Relaxed structures: Ni9BiSb2O3

Shear strain was applied to Ni9BiSb2O3 between [0001] and [1-100]. The strain is the decrease of the right angle between them, in hundredths of a radian. Indices refer to the conventional cell of the ordered crystal (P-3m1). On the cubic axes of the simpler crystal in which Sb and Bi aren't told apart, [0001] is of the type <111> and [1-100] is of the type <211>. Only the atoms relaxed in the strained cells.

Ni9BiSb2O3 (P-3m1), relaxed in r2SCAN (VASP):
{"group": "P-3m1", "cell": {"a": 5.63, "c": 6.883}, "sites": [["Bi", "1a", 0, 0, 0], ["Ni", "3e", 0, 0.5, 0], ["Ni", "6i", 0.1711, 0.3421, 0.344], ["O", "1b", 0, 0, 0.5], ["O", "2d", "1/3", "2/3", 0.1655], ["Sb", "2d", "1/3", "2/3", 0.672]]}

Ni9BiSb2O3 (P-3m1), relaxed in PBEsol (VASP):
{"group": "P-3m1", "cell": {"a": 5.597, "c": 6.843}, "sites": [["Bi", "1b", 0, 0, 0.5], ["Ni", "3f", 0, 0.5, 0.5], ["Ni", "6i", 0.1739, 0.3478, 0.849], ["O", "1a", 0, 0, 0], ["O", "2d", "1/3", "2/3", 0.6609], ["Sb", "2d", "1/3", "2/3", 0.1737]]}

Ni9BiSb2O3 (P-3m1), +1.2% shear strain between [0001] and [1-100], relaxed in r2SCAN (VASP):
{"group": "C2/m", "cell": {"a": 9.754, "b": 5.631, "c": 6.878, "beta": 90.69}, "sites": [["Bi", "2d", 0, 0.5, 0.5], ["Ni", "2c", 0, 0, 0.5], ["Ni", "4f", 0.25, 0.25, 0.5], ["Ni", "4i", 0.1711, 0.5, 0.1562], ["Ni", "8j", 0.085, 0.2427, 0.8442], ["O", "2b", 0, 0.5, 0], ["O", "4i", 0.1667, 0, 0.6655], ["Sb", "4i", 0.1672, 0, 0.1721]]}

Ni9BiSb2O3 (P-3m1), +1.2% shear strain between [0001] and [1-100], relaxed in PBEsol (VASP):
{"group": "C2/m", "cell": {"a": 9.695, "b": 5.597, "c": 6.846, "beta": 90.69}, "sites": [["Bi", "2d", 0, 0.5, 0.5], ["Ni", "2c", 0, 0, 0.5], ["Ni", "4f", 0.25, 0.25, 0.5], ["Ni", "4i", 0.1751, 0.5, 0.1487], ["Ni", "8j", 0.0834, 0.236, 0.8487], ["O", "2b", 0, 0.5, 0], ["O", "4i", 0.1681, 0, 0.6598], ["Sb", "4i", 0.1674, 0, 0.1736]]}

Ni9BiSb2O3 (P-3m1), +2.4% shear strain between [0001] and [1-100], relaxed in r2SCAN (VASP):
{"group": "C2/m", "cell": {"a": 9.754, "b": 5.631, "c": 6.878, "beta": 91.38}, "sites": [["Bi", "2d", 0, 0.5, 0.5], ["Ni", "2c", 0, 0, 0.5], ["Ni", "4f", 0.25, 0.25, 0.5], ["Ni", "4i", 0.1713, 0.5, 0.1565], ["Ni", "8j", 0.0841, 0.2417, 0.8444], ["O", "2b", 0, 0.5, 0], ["O", "4i", 0.1666, 0, 0.6666], ["Sb", "4i", 0.1672, 0, 0.1729]]}

Ni9BiSb2O3 (P-3m1), +2.4% shear strain between [0001] and [1-100], relaxed in PBEsol (VASP):
{"group": "C2/m", "cell": {"a": 9.696, "b": 5.597, "c": 6.846, "beta": 91.38}, "sites": [["Bi", "2d", 0, 0.5, 0.5], ["Ni", "2c", 0, 0, 0.5], ["Ni", "4f", 0.25, 0.25, 0.5], ["Ni", "4i", 0.1769, 0.5, 0.1452], ["Ni", "8j", 0.0793, 0.2325, 0.8488], ["O", "2b", 0, 0.5, 0], ["O", "4i", 0.1698, 0, 0.6571], ["Sb", "4i", 0.1683, 0, 0.1733]]}

Ni9BiSb2O3 (P-3m1), +3.6% shear strain between [0001] and [1-100], relaxed in r2SCAN (VASP):
{"group": "C2/m", "cell": {"a": 9.755, "b": 5.631, "c": 6.879, "beta": 92.06}, "sites": [["Bi", "2d", 0, 0.5, 0.5], ["Ni", "2c", 0, 0, 0.5], ["Ni", "4f", 0.25, 0.25, 0.5], ["Ni", "4i", 0.1713, 0.5, 0.1563], ["Ni", "8j", 0.0829, 0.2401, 0.8446], ["O", "2b", 0, 0.5, 0], ["O", "4i", 0.1669, 0, 0.666], ["Sb", "4i", 0.1676, 0, 0.1728]]}

Ni9BiSb2O3 (P-3m1), +3.6% shear strain between [0001] and [1-100], relaxed in PBEsol (VASP):
{"group": "C2/m", "cell": {"a": 9.696, "b": 5.597, "c": 6.847, "beta": 92.06}, "sites": [["Bi", "2d", 0, 0.5, 0.5], ["Ni", "2c", 0, 0, 0.5], ["Ni", "4f", 0.25, 0.25, 0.5], ["Ni", "4i", 0.1784, 0.5, 0.1427], ["Ni", "8j", 0.0752, 0.2294, 0.8488], ["O", "2b", 0, 0.5, 0], ["O", "4i", 0.1714, 0, 0.6545], ["Sb", "4i", 0.1694, 0, 0.1729]]}
